Relaxed structures from a DFT study of interstitial N in LiTaO3 (R3c)

They can include metastable forms and reference structures, such as a clean host or a free molecule. Learned potentials proposed many of the starting structures, and made any amorphous part.

A periodic cell (Li16NO48Ta16, charge -1), relaxed in r2SCAN:
81
Lattice="5.1374 -8.8982 0 -5.1374 -8.8982 0 -5.1374 -2.9661 -9.201" pbc="T T T"
Li -7.658 -7.41 -9.157
Li -2.591 -7.415 -9.16
Li -10.221 -11.855 -9.147
Ta -5.128 -14.831 -8.455
Ta -7.658 -10.403 -8.51
Ta -2.6 -10.394 -8.481
Ta -5.13 -5.939 -8.472
O -4.18 -19.647 -7.692
Li -5.155 -17.875 -7.624
O -4.156 -16.188 -7.476
O -1.661 -15.059 -7.532
O -6.77 -15.019 -7.482
O -4.466 -13.306 -7.5
O -6.686 -11.74 -7.522
O -1.586 -11.679 -7.491
O -4.23 -10.578 -7.492
O -7.086 -8.887 -7.462
O -1.977 -8.813 -7.55
O -4.137 -7.252 -7.499
O -4.536 -4.447 -7.44
Li -2.612 -4.455 -6.856
Li -2.528 -13.361 -6.844
Li -5.133 -8.881 -6.841
Ta -2.565 -16.315 -6.152
Ta -5.158 -11.878 -6.173
Ta 0 -11.807 -6.16
Ta -2.547 -7.417 -6.162
O -0.17 -9.829 -5.843
O -3.233 -14.769 -5.226
O -1.023 -13.253 -5.216
O -6.157 -13.187 -5.198
O -3.539 -12.107 -5.185
O -5.769 -10.33 -5.2
O -3.584 -8.72 -5.21
O -6.01 -7.589 -5.215
O -3.223 -5.853 -5.222
O -3.491 -3.123 -5.198
O -0.987 -7.548 -5.098
O -3.376 -17.52 -4.967
N -1 -10.59 -4.87
Li -5.118 -5.913 -4.663
Li -2.876 -10.403 -4.532
Li 0.024 -5.934 -4.514
Li -2.527 -1.484 -4.493
Ta -0.017 -8.977 -3.962
Ta -2.531 -13.364 -3.899
Ta -5.147 -8.864 -3.869
Ta -2.583 -4.449 -3.872
O -1.611 -17.987 -2.868
O -1.578 -14.705 -2.89
O -4.218 -13.579 -2.923
O 0.901 -13.523 -2.905
O -1.943 -11.869 -2.861
O -4.117 -10.21 -2.938
O 1.046 -10.207 -2.891
O -4.46 -7.357 -2.894
O 0.569 -7.386 -2.885
O -1.608 -5.743 -2.88
O -1.916 -2.906 -2.91
O -1.604 -9.08 -2.787
Li 2.48 -7.453 -2.397
Li -0.001 -11.825 -2.318
Li -2.521 -7.441 -2.273
Li 0.032 -2.987 -2.247
Ta -0.001 -14.834 -1.588
Ta -2.536 -10.364 -1.592
Ta 2.578 -10.4 -1.56
Ta 0.027 -5.945 -1.61
O -3.2 -8.846 -0.656
O -0.629 -13.328 -0.561
O -3.578 -11.685 -0.594
O 1.586 -11.713 -0.581
O -0.908 -10.618 -0.587
O 1.927 -8.849 -0.604
O -0.991 -7.258 -0.605
O -3.504 -6.11 -0.572
O 1.649 -6.139 -0.614
O -0.641 -4.404 -0.621
O -0.916 -1.667 -0.592
O -0.961 -16.12 -0.538
Li 0.001 -8.913 -0.018

A periodic cell (Li16NO48Ta16, charge -1), relaxed in r2SCAN:
81
Lattice="5.1374 -8.8982 0 -5.1374 -8.8982 0 -5.1374 -2.9661 -9.201" pbc="T T T"
Li -5.112 -11.874 -9.169
Li -2.571 -16.339 -9.094
Li -2.587 -7.437 -9.119
Li -5.126 -2.997 -9.125
Ta -5.155 -14.781 -8.479
Ta -7.714 -10.401 -8.434
Ta -2.58 -10.413 -8.413
Ta -5.09 -5.945 -8.445
O -7.031 -14.342 -8.016
O -4.223 -19.498 -7.463
O -4.01 -16.176 -7.527
O -4.458 -13.261 -7.504
O -1.582 -11.765 -7.464
O -4.242 -10.595 -7.473
O -7.022 -8.886 -7.475
O -4.013 -7.234 -7.481
O -4.494 -4.399 -7.489
O -1.557 -15.065 -7.444
O -6.708 -11.674 -7.441
O -1.944 -8.983 -7.381
N -6.442 -15.268 -7.073
Li -0.004 -8.848 -6.867
Li -2.574 -13.405 -6.846
Li -5.125 -8.908 -6.791
Li -2.646 -4.289 -6.735
Ta -2.59 -16.354 -6.176
Ta -5.141 -11.883 -6.14
Ta -0.036 -11.894 -6.132
Ta -2.59 -7.479 -6.027
O -3.576 -17.665 -5.168
O -3.221 -14.811 -5.199
O -6.169 -13.195 -5.175
O -1.007 -13.237 -5.172
O -3.505 -12.101 -5.158
O -3.621 -8.877 -5.156
O -6.052 -7.663 -5.178
O -3.505 -3.224 -5.175
O -5.816 -10.382 -5.145
O -0.646 -10.401 -5.132
O -0.94 -7.736 -5.079
O -3.274 -5.945 -5.085
Li -5.19 -14.878 -4.737
Li -0.036 -14.887 -4.515
Li -2.585 -10.426 -4.486
Li 2.557 -10.416 -4.505
Ta -2.59 -13.397 -3.85
Ta -5.153 -8.933 -3.832
Ta 0.018 -8.949 -3.801
Ta -2.576 -4.481 -3.815
O -1.661 -18.035 -2.862
O -1.574 -14.701 -2.862
O -4.22 -13.598 -2.87
O -1.935 -11.855 -2.91
O 1.047 -10.297 -2.902
O -4.122 -10.23 -2.86
O -1.665 -9.129 -2.885
O -4.513 -7.394 -2.857
O -1.57 -5.806 -2.86
O -1.895 -2.962 -2.865
O 0.917 -13.556 -2.832
O 0.668 -7.435 -2.825
Li -0.015 -11.863 -2.248
Li -2.584 -7.456 -2.214
Li 2.577 -7.468 -2.188
Li 0.051 -2.976 -2.219
Ta -0.012 -14.846 -1.523
Ta -2.53 -10.42 -1.543
Ta 2.584 -10.43 -1.523
Ta -0.003 -5.963 -1.538
O -0.768 -10.556 -0.802
O -3.614 -11.756 -0.688
O -1.005 -16.177 -0.553
O -0.672 -13.325 -0.552
O 1.626 -11.758 -0.56
O -3.185 -8.903 -0.553
O 1.929 -8.897 -0.58
O -1.009 -7.285 -0.577
O -3.499 -6.168 -0.568
O 1.646 -6.167 -0.552
O -0.899 -1.71 -0.562
O -0.634 -4.451 -0.544

A periodic cell (Li38NO114Ta38, charge +3), relaxed in r2SCAN:
191
Lattice="7.706 10.3812 4.6005 12.8434 -1.483 -4.6005 -5.1374 11.8642 -4.6005" pbc="T T T"
O 8.356 8.984 -7.589
O 6.148 10.543 -7.544
O 8.619 11.662 -7.542
Li 5.115 8.913 -6.861
Li 10.273 8.911 -6.894
Li 7.699 13.358 -6.86
Ta 10.306 5.961 -6.205
Ta 7.677 10.348 -6.161
Ta 2.573 10.387 -6.18
Ta 10.264 14.866 -6.16
O 12.221 3.013 -5.23
O 9.292 4.595 -5.245
O 6.791 5.723 -5.24
O 11.919 5.725 -5.218
O 4.486 7.468 -5.22
O 9.619 7.458 -5.221
O 6.699 9.035 -5.226
O 1.563 9.053 -5.236
O 11.822 9.061 -5.248
O -0.926 10.11 -5.228
O 4.225 10.175 -5.234
O 9.345 10.175 -5.243
O 1.916 11.9 -5.225
O 7.062 11.905 -5.244
O 12.197 11.916 -5.226
O 4.102 13.512 -5.246
O 9.271 13.503 -5.242
O 6.772 14.617 -5.231
O 11.916 14.629 -5.218
O 9.617 16.37 -5.219
O 11.831 17.948 -5.233
Li 10.322 2.957 -4.6
Li 2.57 7.44 -4.578
Li 7.693 7.41 -4.568
Li 12.834 7.423 -4.56
Li 5.128 11.869 -4.57
Li 10.274 11.864 -4.615
Li 7.71 16.318 -4.588
Li 12.832 16.306 -4.578
Li 0.015 11.753 -4.543
Li 15.23 20.725 -4.511
Ta 7.794 4.463 -3.955
Ta 10.26 -0.008 -3.903
Ta 12.847 4.443 -3.875
Ta 0.016 8.881 -3.883
Ta 5.107 8.902 -3.874
Ta 10.26 8.89 -3.9
Ta 2.547 13.34 -3.883
Ta 7.694 13.352 -3.896
Ta 12.857 13.362 -3.894
Ta 10.284 17.807 -3.877
Ta 15.37 17.79 -3.861
Ta -2.604 13.431 -3.781
O 5.817 1.563 -2.985
O 3.634 3.193 -3.016
O 8.367 5.987 -2.951
O -1.584 12.036 -2.964
O 3.192 14.888 -2.952
O 8.628 -0.205 -2.933
O 10.923 1.529 -2.934
O 8.7 3.121 -2.938
O 13.859 3.119 -2.921
O 11.19 4.233 -2.93
O 6.089 4.323 -2.924
O 3.229 6.021 -2.933
O 13.475 5.983 -2.913
O 1.004 7.554 -2.925
O 6.145 7.589 -2.928
O 11.281 7.602 -2.919
O -1.649 8.692 -2.923
O 3.473 8.71 -2.918
O 8.632 8.701 -2.912
O 13.765 8.702 -2.908
O 0.632 10.429 -2.943
O 5.771 10.431 -2.935
O 10.925 10.43 -2.939
O 16.061 10.448 -2.941
O 3.559 12.031 -2.923
O 8.698 12.011 -2.93
O 13.844 12.033 -2.915
O 0.891 13.14 -2.945
O 6.057 13.131 -2.937
O 11.203 13.152 -2.912
O 16.337 13.171 -2.944
O -1.843 14.878 -2.913
O 8.356 14.864 -2.932
O 13.49 14.894 -2.937
O 1.015 16.485 -2.934
O 6.139 16.458 -2.948
O 11.287 16.484 -2.935
O 16.4 16.493 -2.908
O 3.506 17.611 -2.921
O 8.627 17.58 -2.93
O 13.743 17.621 -2.919
O 10.922 19.337 -2.933
Li 12.845 10.382 -2.368
Li 7.718 1.478 -2.252
Li -0.001 5.915 -2.251
Li 10.296 5.944 -2.326
Li 15.402 5.941 -2.284
Li 5.125 6.027 -2.276
Li 2.551 10.397 -2.288
Li 7.674 10.373 -2.282
Li 5.114 14.807 -2.284
Li 10.292 14.856 -2.298
Li 15.405 14.868 -2.315
Li 7.803 19.261 -2.284
Li 0.046 14.842 -2.24
N 3.063 0.925 -1.784
Ta 5.207 3.108 -1.754
Ta 10.264 11.866 -1.663
Ta 15.48 11.945 -1.661
Ta 5.181 20.46 -1.683
Ta 10.28 2.917 -1.625
Ta 0.038 2.954 -1.567
Ta 2.552 7.432 -1.565
Ta 7.693 7.392 -1.601
Ta 12.849 7.42 -1.578
Ta 17.97 7.397 -1.597
Ta -0.01 11.868 -1.585
Ta 5.132 11.854 -1.587
Ta 2.58 16.319 -1.583
Ta 7.693 16.319 -1.615
Ta 12.839 16.323 -1.58
O 2.239 0.174 -0.882
O 4.066 1.429 -0.89
O 11.83 6.086 -0.65
O 11.827 15 -0.661
O 9.358 16.108 -0.654
O 1.66 20.532 -0.658
O 6.709 2.719 -0.641
O 4.467 4.453 -0.626
O 9.597 4.473 -0.637
O 1.563 6.101 -0.616
O 6.686 6.074 -0.647
O 4.214 7.194 -0.636
O 9.352 7.185 -0.639
O 14.489 7.212 -0.622
O 7.087 8.925 -0.612
O 17.355 8.944 -0.632
O 1.91 8.953 -0.609
O 12.186 8.954 -0.572
O 4.128 10.542 -0.622
O 14.462 10.533 -0.648
O 19.565 10.535 -0.622
O 9.311 10.57 -0.569
O 6.786 11.62 -0.641
O 11.873 11.628 -0.568
O 1.633 11.657 -0.632
O 17.072 11.663 -0.64
O 9.657 13.334 -0.555
O 4.506 13.396 -0.628
O 14.763 13.397 -0.633
O 1.562 14.995 -0.632
O 6.717 14.976 -0.63
O 4.225 16.1 -0.644
O 1.928 17.845 -0.616
O 7.056 17.817 -0.623
O 4.151 19.381 -0.6
O 1.653 2.778 -0.549
Li 10.241 8.863 -0.24
Li 12.801 13.366 -0.105
Li 7.649 4.411 0.03
Li 2.559 4.486 -0.002
Li 5.129 8.886 0.021
Li 15.472 8.851 0.019
Li 2.575 13.345 -0.025
Li 7.7 13.313 0.024
Li 5.143 17.728 0.08
Ta 10.234 5.828 0.62
Ta 13.033 10.411 0.592
Ta 5.125 5.921 0.713
Ta 2.566 10.391 0.718
Ta 7.691 10.36 0.708
Ta 5.192 14.823 0.692
Ta 10.263 14.92 0.691
Li 10.148 12.11 1.113
O 11.006 7.431 1.612
O 8.293 11.931 1.634
O 3.483 5.718 1.674
O 5.767 7.457 1.66
O 3.57 9.066 1.675
O 8.773 9.069 1.702
O 13.86 9.06 1.663
O 6.066 10.155 1.677
O 6.144 13.527 1.697
O 8.663 14.619 1.695
O 5.775 16.376 1.656
O 11.325 10.288 1.965
Li 7.642 7.415 2.307
Li 5.159 11.857 2.316

A periodic cell (Li16NO48Ta16, charge +3), relaxed in r2SCAN:
81
Lattice="5.1374 -8.8982 0 -5.1374 -8.8982 0 -5.1374 -2.9661 -9.201" pbc="T T T"
Li -10.213 -11.823 -9.119
Li -5.202 -11.841 -9.117
Li -7.697 -7.486 -9.12
Ta -7.706 -10.384 -8.513
Ta -5.185 -14.862 -8.423
Ta -2.569 -10.331 -8.425
Ta -5.098 -5.963 -8.423
O -4.18 -19.519 -7.477
O -4.158 -16.142 -7.476
O -6.838 -14.993 -7.457
O -1.637 -15.033 -7.491
O -4.501 -13.313 -7.491
O -6.698 -11.657 -7.472
O -1.579 -11.696 -7.488
O -4.194 -10.581 -7.48
O -7.105 -8.866 -7.479
O -1.86 -8.833 -7.455
O -4.151 -7.324 -7.458
O -4.495 -4.425 -7.487
Li -5.038 -17.832 -6.943
Li -7.731 -13.248 -6.948
Li -5.212 -8.97 -6.941
Li -2.572 -13.35 -6.776
Ta -2.557 -16.264 -6.164
Ta -5.094 -11.902 -6.168
Ta -0.054 -11.889 -6.169
Ta -2.571 -7.417 -6.237
Li -7.707 -10.389 -5.636
O -3.62 -17.599 -5.261
O -5.726 -10.311 -5.263
O -3.505 -3.239 -5.257
O -3.223 -14.761 -5.19
O -1.018 -13.209 -5.185
O -6.162 -13.145 -5.156
O -3.47 -12.072 -5.183
O -0.594 -10.336 -5.165
O -3.482 -8.772 -5.155
O -6.083 -7.657 -5.159
O -0.947 -7.529 -5.15
O -3.286 -5.951 -5.154
Li -0.108 -14.875 -4.511
Li -5.118 -14.715 -4.511
Li -2.474 -10.457 -4.514
Ta -4.992 -8.945 -3.984
Ta -0.044 -8.752 -3.984
Ta -2.677 -4.564 -3.986
Ta -2.57 -13.351 -3.841
N 2.562 -10.383 -3.638
O -1.778 -18.261 -2.978
O 1.29 -10.203 -2.977
O -2.087 -2.685 -2.973
O -1.582 -14.682 -2.881
O 0.903 -13.567 -2.881
O -4.22 -13.538 -2.884
O -1.909 -11.822 -2.887
O -4.117 -10.232 -2.88
O -1.545 -9.154 -2.878
O -4.584 -7.432 -2.882
O 0.649 -7.347 -2.887
O -1.576 -5.672 -2.879
Li -0.023 -11.938 -2.255
Li 2.526 -7.368 -2.269
Li -5.059 -11.857 -2.249
Li -2.569 -7.423 -2.226
Ta -0.031 -14.856 -1.552
Ta -0.001 -5.898 -1.55
Ta -2.534 -10.406 -1.547
Ta 2.572 -10.389 -1.2
O -1.047 -16.193 -0.607
O -0.653 -13.315 -0.569
O -3.552 -11.706 -0.563
O -0.872 -10.605 -0.602
O -3.185 -8.857 -0.619
O -1.008 -7.229 -0.61
O -3.514 -6.153 -0.605
O 1.633 -6.122 -0.557
O -0.655 -4.343 -0.617
O 1.592 -11.787 -0.523
O 1.841 -8.837 -0.531
O -0.862 -1.623 -0.528
Li -2.569 -13.348 -0.12

A periodic cell (Li16NO48Ta16, charge +3), relaxed in r2SCAN:
81
Lattice="5.1374 -8.8982 0 -5.1374 -8.8982 0 -5.1374 -2.9661 -9.201" pbc="T T T"
Li -2.627 -7.422 -9.078
Li -0.296 -11.966 -9.012
Ta -2.587 -10.379 -8.459
Ta -5.122 -5.947 -8.484
Ta -5.114 -14.836 -8.448
Ta -7.631 -10.271 -8.413
O -6.681 -11.731 -7.594
O -4.492 -4.394 -7.562
O -4.15 -19.532 -7.53
O -4.094 -16.164 -7.51
O -1.607 -15.082 -7.47
O -6.744 -15.039 -7.471
O -4.405 -13.325 -7.508
O -1.555 -11.708 -7.525
O -4.214 -10.592 -7.465
O -1.925 -8.87 -7.478
O -4.078 -7.251 -7.54
O -6.948 -8.861 -7.438
Li -5.019 -8.865 -7.016
Li -2.461 -13.356 -6.935
Li -7.718 -13.343 -6.926
Li 0.006 -8.941 -6.888
Ta -2.554 -16.322 -6.164
Ta -5.098 -11.989 -6.249
Ta 0.021 -11.878 -6.189
Ta -2.546 -7.416 -6.164
O -1.032 -13.218 -5.271
O -0.615 -10.342 -5.252
O -3.547 -17.668 -5.229
O -3.245 -14.83 -5.184
O -6.146 -13.23 -5.248
O -3.513 -12.099 -5.171
O -5.897 -10.443 -5.242
O -3.621 -8.736 -5.201
O -0.922 -7.64 -5.18
O -3.231 -5.926 -5.194
O -3.512 -3.236 -5.187
O -6.049 -7.633 -5.118
Li -2.533 -10.365 -4.771
Li -5.131 -5.882 -4.69
Li 2.447 -10.478 -4.551
Li -0.042 -5.973 -4.541
Ta -5.252 -9.157 -4.097
Ta -2.555 -13.478 -3.939
Ta 0.038 -8.912 -3.899
Ta -2.533 -4.492 -3.888
O -4.093 -10.322 -2.991
O -1.604 -18.036 -2.9
O -1.482 -14.745 -2.938
O 0.962 -13.717 -2.888
O -4.139 -13.565 -2.875
O -1.737 -11.964 -2.925
O 1.039 -10.247 -2.948
O -1.621 -9.202 -2.932
O 0.657 -7.405 -2.895
O -1.478 -5.781 -2.947
O -1.95 -2.958 -2.913
O -4.234 -7.72 -2.532
Li 0.21 -11.919 -2.382
Li 2.618 -7.465 -2.257
Li -2.215 -7.437 -2.34
Li -0.028 -3.012 -2.244
Ta -2.403 -10.672 -1.777
Ta 2.555 -10.388 -1.577
N -4.368 -8.625 -1.585
Ta 0.049 -5.93 -1.574
Ta -0.048 -14.72 -1.475
O -3.278 -8.758 -0.9
O 1.501 -11.729 -0.658
O -1.003 -16.131 -0.589
O -0.728 -13.271 -0.564
O -3.559 -11.685 -0.649
O -0.952 -10.573 -0.571
O 1.931 -8.86 -0.608
O -1.042 -7.254 -0.648
O 1.66 -6.143 -0.578
O -0.624 -4.42 -0.611
O -0.973 -1.759 -0.587
O -3.537 -6.109 -0.507
Li 2.583 -13.28 -0.05
Li -0.031 -8.879 -0.076

A periodic cell (Li16NO48Ta16, atomic moments summing to 0.8 μB), relaxed in r2SCAN:
81
Lattice="5.1374 -8.8982 0 -5.1374 -8.8982 0 -5.1374 -2.9661 -9.201" pbc="T T T"
Li -2.599 -16.327 -9.178
Li -10.204 -11.922 -9.159
Li -5.134 -11.819 -9.171
Li -7.531 -16.003 -9.001
Ta -5.089 -14.824 -8.467
Ta -7.707 -10.374 -8.477
Ta -5.185 -5.964 -8.492
Ta -2.488 -10.496 -8.401
O -1.959 -8.868 -7.553
O -4.209 -19.506 -7.504
O -4.136 -16.17 -7.498
O -6.768 -15.044 -7.518
O -1.668 -15.028 -7.493
O -4.474 -13.312 -7.49
O -1.548 -11.847 -7.48
O -6.678 -11.694 -7.521
O -4.179 -10.585 -7.493
O -7.046 -8.848 -7.51
O -4.175 -7.24 -7.476
O -4.488 -4.424 -7.514
Li -7.691 -13.368 -6.901
Li -0.025 -8.912 -6.875
Li -2.575 -13.403 -6.809
Li -5.129 -8.919 -6.842
Ta -2.563 -16.341 -6.173
Ta -5.139 -11.874 -6.166
Ta 0.026 -11.921 -6.168
Ta -2.593 -7.426 -6.18
O -0.931 -7.674 -5.282
O -3.558 -17.661 -5.206
O -3.194 -14.795 -5.214
O -6.137 -13.197 -5.216
O -0.974 -13.21 -5.161
O -3.476 -12.071 -5.215
O -0.656 -10.367 -5.243
O -5.78 -10.337 -5.209
O -3.578 -8.75 -5.207
O -6.066 -7.625 -5.189
O -3.211 -5.888 -5.225
O -3.464 -3.172 -5.215
Li -2.567 -10.39 -4.564
Li 0.008 -5.985 -4.615
Li -5.127 -5.955 -4.545
Li -2.554 -1.491 -4.547
Ta -2.581 -13.352 -3.872
Ta -5.139 -8.909 -3.864
Ta -0.022 -8.934 -3.905
Ta -2.594 -4.448 -3.878
O 0.546 -7.339 -3.055
O -4.282 -13.539 -3.01
O -1.66 -18.008 -2.909
O -1.611 -14.685 -2.867
O 0.911 -13.568 -2.911
O -1.932 -11.83 -2.895
O -4.144 -10.223 -2.898
O 0.991 -10.219 -2.895
O -1.668 -9.114 -2.934
O -4.507 -7.367 -2.912
O -1.626 -5.812 -2.93
O -1.925 -2.927 -2.933
Li -2.632 -16.343 -2.554
Li -2.596 -7.443 -2.257
Li -0.026 -2.94 -2.267
Li -0.005 -11.887 -2.25
Ta -0.081 -5.884 -1.655
Ta -2.556 -10.379 -1.573
Ta 2.568 -10.397 -1.566
Ta -0.023 -14.855 -1.546
N 1.674 -6.568 -0.827
O -0.63 -13.298 -0.604
O 1.569 -11.744 -0.617
O -3.591 -11.632 -0.582
O -0.919 -10.588 -0.595
O -3.185 -8.827 -0.626
O -1.008 -7.207 -0.607
O -3.5 -6.131 -0.598
O 1.567 -5.265 -0.605
O -0.78 -4.343 -0.649
O -0.914 -1.678 -0.625
O -0.919 -16.195 -0.528
O 1.933 -8.971 -0.507

A periodic cell (Li16NO48Ta16, charge +2, atomic moments summing to 0.8 μB), relaxed in r2SCAN:
81
Lattice="5.1374 -8.8982 0 -5.1374 -8.8982 0 -5.1374 -2.9661 -9.201" pbc="T T T"
Li -2.542 -16.28 -9.12
Li -2.593 -7.424 -9.12
Li -5.079 -3.063 -9.122
Ta -2.359 -10.394 -8.595
Ta -5.159 -14.868 -8.473
Ta -7.762 -10.322 -8.519
Ta -5.131 -5.973 -8.451
O -1.437 -11.77 -7.607
O -4.197 -19.486 -7.497
O -4.146 -16.166 -7.483
O -6.803 -15.055 -7.5
O -1.651 -15.063 -7.505
O -4.566 -13.3 -7.506
O -6.818 -11.77 -7.539
O -7.053 -8.872 -7.498
O -1.903 -8.894 -7.483
O -4.127 -7.285 -7.483
O -4.492 -4.443 -7.491
Li -2.584 -13.383 -7.082
O -3.852 -10.768 -7.015
Li -2.721 -4.592 -6.866
Li 0.021 -8.92 -6.787
Li -5.184 -8.787 -6.728
Ta -5.488 -11.995 -6.255
Ta -2.589 -16.311 -6.162
Ta 0.014 -11.88 -6.159
Ta -2.542 -7.44 -6.156
N -3.058 -11.038 -5.895
O -3.616 -12.113 -5.283
O -3.54 -17.634 -5.165
O -3.215 -14.772 -5.192
O -1.038 -13.163 -5.187
O -5.799 -10.396 -5.225
O -0.528 -10.333 -5.175
O -6.07 -7.654 -5.207
O -0.913 -7.645 -5.174
O -3.204 -5.893 -5.192
O -3.456 -3.224 -5.217
O -6.137 -13.315 -5.14
O -3.599 -8.663 -5.148
Li -5.13 -5.982 -4.69
Li 2.542 -10.403 -4.533
Li 0.04 -5.996 -4.508
Li -2.394 -10.109 -4.35
Ta -5.159 -8.922 -3.853
Ta -2.533 -13.42 -3.816
Ta 0.05 -8.902 -3.843
Ta -2.601 -4.496 -3.829
O -1.961 -11.813 -2.955
O -1.656 -18.03 -2.881
O -1.591 -14.72 -2.856
O -4.208 -13.571 -2.892
O 0.862 -13.53 -2.901
O -4.13 -10.234 -2.91
O -1.605 -9.121 -2.876
O -4.514 -7.375 -2.899
O 0.669 -7.355 -2.881
O -1.944 -2.952 -2.893
O 1.009 -10.216 -2.839
O -1.597 -5.797 -2.839
Li -2.579 -16.369 -2.368
Li -0.049 -11.805 -2.271
Li -2.576 -7.486 -2.33
Li -0.003 -2.995 -2.253
Ta 0.049 -14.801 -1.609
Ta -2.605 -10.413 -1.552
Ta 2.592 -10.426 -1.542
Ta -0.008 -5.947 -1.539
O -0.92 -16.198 -0.617
O -0.662 -13.352 -0.586
O -3.571 -11.738 -0.59
O 1.571 -11.715 -0.56
O -0.935 -10.659 -0.639
O -3.211 -8.848 -0.632
O -0.97 -7.292 -0.561
O -3.465 -6.103 -0.611
O -0.639 -4.422 -0.592
O -0.901 -1.727 -0.598
O 1.933 -8.878 -0.54
O 1.621 -6.204 -0.497
Li -0.012 -8.99 -0.399

A periodic cell (Li16NO48Ta16, charge +3), relaxed in HSE06:
81
Lattice="5.1374 -8.8982 0 -5.1374 -8.8982 0 -5.1374 -2.9661 -9.201" pbc="T T T"
Li -2.636 -16.329 -9.132
Li -7.641 -16.162 -9.15
Li -5.131 -11.881 -9.119
Ta -2.725 -10.17 -8.67
Ta -5.102 -14.808 -8.467
Ta -7.699 -10.404 -8.458
Ta -5.167 -6.037 -8.525
O -4.086 -16.122 -7.512
O -6.73 -15.081 -7.495
O -1.603 -15.044 -7.472
O -4.492 -13.291 -7.48
O -6.678 -11.7 -7.492
O -4.19 -10.577 -7.513
O -7.084 -8.871 -7.478
O -1.91 -8.82 -7.53
O -4.121 -7.26 -7.512
O -4.306 -4.531 -7.532
O -4.198 -19.568 -7.439
Li -5.073 -17.741 -7.116
O -1.604 -11.414 -7.032
Li -7.431 -13.447 -6.902
Li -2.662 -13.508 -6.758
Li -5.143 -8.903 -6.833
Ta 0.357 -12.191 -6.271
Ta -2.567 -16.355 -6.163
Ta -5.122 -11.832 -6.159
Ta -2.572 -7.411 -6.156
N -1.795 -10.596 -6.073
O -0.772 -10.505 -5.373
O -3.635 -17.647 -5.204
O -3.162 -14.781 -5.212
O -6.12 -13.164 -5.191
O -0.904 -13.164 -5.228
O -3.502 -12.104 -5.165
O -5.745 -10.32 -5.188
O -3.603 -8.662 -5.162
O -0.931 -7.685 -5.171
O -6.093 -7.626 -5.161
O -3.158 -5.843 -5.215
O -3.376 -3.115 -5.116
Li -5.099 -14.786 -4.783
Li -2.539 -19.211 -4.524
Li 0.015 -14.852 -4.522
Li -2.854 -10.338 -4.319
Ta -2.558 -13.355 -3.854
Ta -5.154 -8.864 -3.862
Ta 0.053 -8.776 -3.778
Ta -2.517 -4.449 -3.828
O -1.638 -18.014 -2.869
O -1.528 -14.641 -2.898
O -4.196 -13.577 -2.903
O 0.984 -13.572 -2.88
O -1.931 -11.801 -2.923
O -4.133 -10.163 -2.867
O 1.011 -10.192 -2.915
O -1.61 -9.14 -2.933
O -1.555 -5.838 -2.904
O -4.526 -7.375 -2.841
O 0.721 -7.361 -2.816
O -1.894 -2.941 -2.838
Li -2.465 -16.298 -2.445
Li -5.07 -11.826 -2.357
Li 0.024 -11.857 -2.291
Li -2.618 -7.498 -2.282
Ta -2.527 -10.408 -1.552
Ta 2.578 -10.39 -1.55
Ta -0.101 -5.9 -1.613
Ta 0.017 -14.791 -1.545
O -1.017 -16.122 -0.563
O -0.618 -13.271 -0.602
O -3.59 -11.696 -0.636
O 1.572 -11.684 -0.597
O -0.916 -10.582 -0.571
Li -5.097 -8.872 -0.634
O -3.152 -8.831 -0.633
O -0.968 -7.22 -0.57
O 1.622 -5.989 -0.608
O -0.695 -4.395 -0.612
O 1.99 -8.832 -0.528
O -3.518 -6.156 -0.539
O -0.937 -1.657 -0.535

A periodic cell (Li16NO48Ta16, charge +2, net moment 1 μB), relaxed in HSE06:
81
Lattice="5.1374 -8.8982 0 -5.1374 -8.8982 0 -5.1374 -2.9661 -9.201" pbc="T T T"
Li -2.607 -7.424 -9.105
Li -0.34 -11.938 -9.033
Ta -5.114 -14.855 -8.459
Ta -2.612 -10.368 -8.456
Ta -5.12 -5.951 -8.496
Ta -7.647 -10.312 -8.437
O -4.16 -19.545 -7.552
O -6.693 -11.723 -7.569
O -4.509 -4.402 -7.564
O -4.094 -16.142 -7.502
O -6.742 -15.054 -7.489
O -1.593 -15.095 -7.48
O -4.443 -13.324 -7.519
O -1.567 -11.686 -7.525
O -4.233 -10.594 -7.466
O -6.982 -8.88 -7.463
O -1.948 -8.871 -7.47
O -4.088 -7.239 -7.532
Li -5.049 -8.874 -6.972
Li -7.718 -13.358 -6.935
Li -2.485 -13.362 -6.933
Li 0.01 -8.939 -6.902
Ta -2.513 -16.346 -6.163
Ta -5.098 -11.978 -6.238
Ta 0.021 -11.881 -6.196
Ta -2.547 -7.42 -6.165
O -1.018 -13.203 -5.272
O -0.59 -10.344 -5.27
O -3.534 -17.664 -5.238
O -3.201 -14.84 -5.196
O -6.143 -13.215 -5.239
O -3.506 -12.129 -5.204
O -5.833 -10.43 -5.212
O -3.601 -8.715 -5.19
O -0.921 -7.64 -5.194
O -3.216 -5.918 -5.207
O -3.514 -3.234 -5.203
O -6.042 -7.653 -5.122
Li -2.53 -10.38 -4.731
Li -5.133 -5.887 -4.696
Li 2.49 -10.471 -4.564
Li -0.022 -5.971 -4.561
Ta -5.181 -9.148 -4.005
Ta -2.547 -13.47 -3.936
Ta 0.052 -8.914 -3.912
Ta -2.543 -4.489 -3.891
O -1.475 -14.727 -2.956
O -4.058 -10.357 -3.033
O 1.045 -10.24 -2.95
O -1.581 -9.221 -2.978
O -1.587 -18.058 -2.888
O 0.961 -13.709 -2.904
O -4.139 -13.59 -2.9
O -1.779 -11.944 -2.932
O 0.653 -7.408 -2.902
O -1.506 -5.784 -2.949
O -1.959 -2.969 -2.914
O -4.309 -7.73 -2.48
Li 0.17 -11.925 -2.362
Li -2.267 -7.486 -2.365
Li -2.512 -16.358 -2.27
Li -0.011 -3.02 -2.275
Ta -2.434 -10.618 -1.751
Ta 2.55 -10.39 -1.58
Ta 0.027 -5.935 -1.584
Ta -0.025 -14.756 -1.488
N -4.377 -8.532 -1.362
O -3.127 -8.758 -0.904
O -3.564 -11.678 -0.654
O -1.118 -16.026 -0.59
O -0.68 -13.275 -0.59
O 1.517 -11.718 -0.646
O -0.952 -10.587 -0.589
O 1.938 -8.868 -0.606
O -1.023 -7.242 -0.638
O 1.597 -6.135 -0.552
O -0.621 -4.415 -0.631
O -0.993 -1.771 -0.581
O -3.541 -6.102 -0.5
Li -0.028 -8.896 -0.066
Li 2.585 -13.294 -0.03
